Relaxed structures: Cu3N

In Cu3N, one Cu atom in 24 was replaced by Mn or Hg. All runs used one cell of 32 atoms, in which the atoms and the lattice relaxed.

Cu3N (Pm-3m), relaxed in BEEF-vdW (VASP):
{"group": "Pm-3m", "cell": {"a": 3.87}, "sites": [["Cu", "3c", 0, 0.5, 0.5], ["N", "1b", 0.5, 0.5, 0.5]]}

Cu3N (Pm-3m), relaxed in r2SCAN+rVV10 (our DFT code):
{"group": "Pm-3m", "cell": {"a": 3.776}, "sites": [["Cu", "3c", 0, 0.5, 0.5], ["N", "1b", 0.5, 0.5, 0.5]]}

Cu3N (Pm-3m), relaxed in HSE12s (our DFT code):
{"group": "Pm-3m", "cell": {"a": 3.817}, "sites": [["Cu", "3c", 0, 0.5, 0.5], ["N", "1b", 0.5, 0.5, 0.5]]}

Mn substituting for Cu in Cu3N (Pm-3m), 1 in 24, spin-polarized, relaxed in r2SCAN (our DFT code):
{"group": "P4/mmm", "cell": {"a": 7.577, "c": 7.608}, "sites": [["Cu", "1b", 0, 0, 0.5], ["Cu", "1c", 0.5, 0.5, 0], ["Cu", "1d", 0.5, 0.5, 0.5], ["Cu", "2e", 0, 0.5, 0.5], ["Cu", "2f", 0, 0.5, 0], ["Cu", "8s", 0, 0.2514, 0.2537], ["Cu", "8t", 0.2502, 0.5, 0.2502], ["Mn", "1a", 0, 0, 0], ["N", "2g", 0, 0, 0.2538], ["N", "2h", 0.5, 0.5, 0.2499], ["N", "4i", 0, 0.5, 0.2505]]}

Mn substituting for Cu in Cu3N (Pm-3m), 1 in 24, spin-polarized, relaxed in PBEsol (our DFT code):
{"group": "P4/mmm", "cell": {"a": 7.535, "c": 7.55}, "sites": [["Cu", "1b", 0, 0, 0.5], ["Cu", "1c", 0.5, 0.5, 0], ["Cu", "1d", 0.5, 0.5, 0.5], ["Cu", "2e", 0, 0.5, 0.5], ["Cu", "2f", 0, 0.5, 0], ["Cu", "8s", 0, 0.2511, 0.2508], ["Cu", "8t", 0.2502, 0.5, 0.2508], ["Mn", "1a", 0, 0, 0], ["N", "2g", 0, 0, 0.2528], ["N", "2h", 0.5, 0.5, 0.2498], ["N", "4i", 0, 0.5, 0.2505]]}

Mn substituting for Cu in Cu3N (Pm-3m), 1 in 24, spin-polarized, relaxed in BEEF-vdW (VASP):
{"group": "P4/mmm", "cell": {"a": 7.757, "c": 7.75}, "sites": [["Cu", "1b", 0, 0, 0.5], ["Cu", "1c", 0.5, 0.5, 0], ["Cu", "1d", 0.5, 0.5, 0.5], ["Cu", "2e", 0, 0.5, 0.5], ["Cu", "2f", 0, 0.5, 0], ["Cu", "8s", 0, 0.2512, 0.2484], ["Cu", "8t", 0.2501, 0.5, 0.2509], ["Mn", "1a", 0, 0, 0], ["N", "2g", 0, 0, 0.2522], ["N", "2h", 0.5, 0.5, 0.2498], ["N", "4i", 0, 0.5, 0.2508]]}

Mn substituting for Cu in Cu3N (Pm-3m), 1 in 24, spin-polarized, relaxed in r2SCAN+rVV10 (our DFT code):
{"group": "P4/mmm", "cell": {"a": 7.548, "c": 7.583}, "sites": [["Cu", "1b", 0, 0, 0.5], ["Cu", "1c", 0.5, 0.5, 0], ["Cu", "1d", 0.5, 0.5, 0.5], ["Cu", "2e", 0, 0.5, 0.5], ["Cu", "2f", 0, 0.5, 0], ["Cu", "8s", 0, 0.2514, 0.2552], ["Cu", "8t", 0.2503, 0.5, 0.2501], ["Mn", "1a", 0, 0, 0], ["N", "2g", 0, 0, 0.254], ["N", "2h", 0.5, 0.5, 0.2499], ["N", "4i", 0, 0.5, 0.2503]]}

Mn substituting for Cu in Cu3N (Pm-3m), 1 in 24, spin-polarized, relaxed in HSE12s (our DFT code):
{"group": "P4/mmm", "cell": {"a": 7.641, "c": 7.681}, "sites": [["Cu", "1b", 0, 0, 0.5], ["Cu", "1c", 0.5, 0.5, 0], ["Cu", "1d", 0.5, 0.5, 0.5], ["Cu", "2e", 0, 0.5, 0.5], ["Cu", "2f", 0, 0.5, 0], ["Cu", "8s", 0, 0.2517, 0.2552], ["Cu", "8t", 0.2503, 0.5, 0.2504], ["Mn", "1a", 0, 0, 0], ["N", "2g", 0, 0, 0.2546], ["N", "2h", 0.5, 0.5, 0.2498], ["N", "4i", 0, 0.5, 0.2508]]}

Mn substituting for Cu in Cu3N (Pm-3m), 1 in 24, spin-polarized, relaxed in HSE06 (our DFT code):
{"group": "P4/mmm", "cell": {"a": 7.638, "c": 7.667}, "sites": [["Cu", "1b", 0, 0, 0.5], ["Cu", "1c", 0.5, 0.5, 0], ["Cu", "1d", 0.5, 0.5, 0.5], ["Cu", "2e", 0, 0.5, 0.5], ["Cu", "2f", 0, 0.5, 0], ["Cu", "8s", 0, 0.2515, 0.255], ["Cu", "8t", 0.2503, 0.5, 0.2504], ["Mn", "1a", 0, 0, 0], ["N", "2g", 0, 0, 0.2536], ["N", "2h", 0.5, 0.5, 0.2499], ["N", "4i", 0, 0.5, 0.2506]]}

Hg substituting for Cu in Cu3N (Pm-3m), 1 in 24, relaxed in r2SCAN (our DFT code):
{"group": "Amm2", "cell": {"a": 7.652, "b": 10.757, "c": 10.675}, "sites": [["Cu", "2a", 0, 0, 0.2448], ["Cu", "2a", 0, 0, 0.7436], ["Cu", "2b", 0.5, 0, 0.7461], ["Cu", "4d", 0, 0.2455, 0.9949], ["Cu", "4e", 0.5, 0.2448, 0.9924], ["Cu", "8f", 0.2462, 0.1287, 0.6202], ["Cu", "8f", 0.2483, 0.1229, 0.8694], ["Cu", "8f", 0.2504, 0.1273, 0.3653], ["Cu", "8f", 0.2587, 0.122, 0.1206], ["Hg", "2b", 0.5, 0, 0.4826], ["N", "4c", 0.2424, 0, 0.2442], ["N", "4c", 0.2481, 0, 0.7435], ["N", "8f", 0.2482, 0.246, 0.9941]]}

Hg substituting for Cu in Cu3N (Pm-3m), 1 in 24, relaxed in PBEsol (our DFT code):
{"group": "Amm2", "cell": {"a": 7.595, "b": 10.688, "c": 10.604}, "sites": [["Cu", "2a", 0, 0, 0.2449], ["Cu", "2a", 0, 0, 0.7426], ["Cu", "2b", 0.5, 0, 0.7468], ["Cu", "4d", 0, 0.2475, 0.9941], ["Cu", "4e", 0.5, 0.2458, 0.992], ["Cu", "8f", 0.247, 0.1281, 0.6202], ["Cu", "8f", 0.2482, 0.1235, 0.8694], ["Cu", "8f", 0.2518, 0.1267, 0.3656], ["Cu", "8f", 0.2592, 0.1224, 0.1204], ["Hg", "2b", 0.5, 0, 0.4853], ["N", "4c", 0.2437, 0, 0.2437], ["N", "4c", 0.2482, 0, 0.7441], ["N", "8f", 0.2481, 0.2465, 0.994]]}

Hg substituting for Cu in Cu3N (Pm-3m), 1 in 24, relaxed in BEEF-vdW (VASP):
{"group": "Amm2", "cell": {"a": 7.832, "b": 10.994, "c": 10.891}, "sites": [["Cu", "2a", 0, 0, 0.2454], ["Cu", "2a", 0, 0, 0.744], ["Cu", "2b", 0.5, 0, 0.7459], ["Cu", "4d", 0, 0.2445, 0.9954], ["Cu", "4e", 0.5, 0.2435, 0.9926], ["Cu", "8f", 0.2455, 0.1288, 0.6204], ["Cu", "8f", 0.2478, 0.1283, 0.3648], ["Cu", "8f", 0.2481, 0.1229, 0.8695], ["Cu", "8f", 0.2589, 0.1217, 0.1209], ["Hg", "2b", 0.5, 0, 0.4788], ["N", "4c", 0.241, 0, 0.2446], ["N", "4c", 0.2484, 0, 0.7433], ["N", "8f", 0.2483, 0.2459, 0.9943]]}

Hg substituting for Cu in Cu3N (Pm-3m), 1 in 24, relaxed in r2SCAN+rVV10 (our DFT code):
{"group": "Amm2", "cell": {"a": 7.612, "b": 10.722, "c": 10.637}, "sites": [["Cu", "2a", 0, 0, 0.2445], ["Cu", "2a", 0, 0, 0.7433], ["Cu", "2b", 0.5, 0, 0.7462], ["Cu", "4d", 0, 0.2453, 0.9951], ["Cu", "4e", 0.5, 0.2449, 0.992], ["Cu", "8f", 0.2458, 0.1288, 0.6202], ["Cu", "8f", 0.248, 0.1229, 0.8694], ["Cu", "8f", 0.2507, 0.1276, 0.3652], ["Cu", "8f", 0.2603, 0.1219, 0.1207], ["Hg", "2b", 0.5, 0, 0.4831], ["N", "4c", 0.2437, 0, 0.2444], ["N", "4c", 0.2482, 0, 0.7434], ["N", "8f", 0.2482, 0.2459, 0.9941]]}

Hg substituting for Cu in Cu3N (Pm-3m), 1 in 24, relaxed in HSE06 (our DFT code):
{"group": "Amm2", "cell": {"a": 7.723, "b": 10.837, "c": 10.726}, "sites": [["Cu", "2a", 0, 0, 0.2452], ["Cu", "2a", 0, 0, 0.7432], ["Cu", "2b", 0.5, 0, 0.7445], ["Cu", "4d", 0, 0.2451, 0.9955], ["Cu", "4e", 0.5, 0.2451, 0.9929], ["Cu", "8f", 0.2475, 0.1272, 0.3661], ["Cu", "8f", 0.248, 0.1279, 0.6195], ["Cu", "8f", 0.2484, 0.1229, 0.8695], ["Cu", "8f", 0.2558, 0.1218, 0.121], ["Hg", "2b", 0.5, 0, 0.477], ["N", "4c", 0.2408, 0, 0.2453], ["N", "4c", 0.2484, 0, 0.7434], ["N", "8f", 0.2489, 0.246, 0.9942]]}
